V2RuIrO8 (P2/m)

V2RuIrO8 was derived from Ru3IrO8 (P2/m; itself made from RuO2 by substitution) by replacing 66.7% of the Ru by V in an ordered pattern.

How was it computed?
Structure relaxed by LDA in a DFT program. Relaxed separately: the machine-learned potential PET-OMat-S.

Computing times, on virtual CPUs of a shared Intel Xeon (Granite Rapids) server
Method | k-points | One run
LDA | 7×10×4 | 2.5 min on 4 CPUs
PET-OMat-S | n/a | under 1 s on 1 CPU
One run is the wall time to compute the 12-atom cell from scratch, at fixed geometry with those k-points, plus any analysis of its bands, orbitals and charges, which differs between methods.

The density of states is a broadened average over interpolated bands, and can be 20% or more from the value at the Fermi level itself. LDA often misses the gap of magnetic compounds like this one. The spins were started parallel, and another order may lie lower.

Where are the atoms?
data_V2RuIrO8
_symmetry_space_group_name_H-M 'P2/m'
_symmetry_Int_Tables_number 10
_cell_length_a 4.531
_cell_length_b 2.859
_cell_length_c 9.061
_cell_angle_alpha 90
_cell_angle_beta 90.4
_cell_angle_gamma 90
loop_
_atom_site_label
_atom_site_fract_x
_atom_site_fract_y
_atom_site_fract_z
O1 0.795 0.5 0.1042
O2 0.2128 0.5 0.395
O3 0.3026 0 0.6536
O4 0.3067 0 0.1508
V1 0.5004 0.5 0.2514
Ru1 0 0 0.5
Ir1 0 0 0

What does the calculation predict?
Formation energy (eV/atom): LDA gives −1.963
Spin moment per atom (μB): LDA gives 0.02
Volume per atom (Å³): LDA gives 9.78, PET-OMat-S gives 10.64
Bulk modulus (GPa): PET-OMat-S gives 221
Density of states within 0.4 eV of E_F (states/eV per atom): LDA gives 0.63

It has no band gap in LDA, and the states at the Fermi level are mainly V d, Ru d and O p.

What is known of its stability?
At 0 K, PET-OMat-S finds no imaginary vibration in a supercell of 48 atoms. Its LDA energy of mixing from Ru3IrO8 and V3IrO8 in the P2/m structure is +17 meV/atom.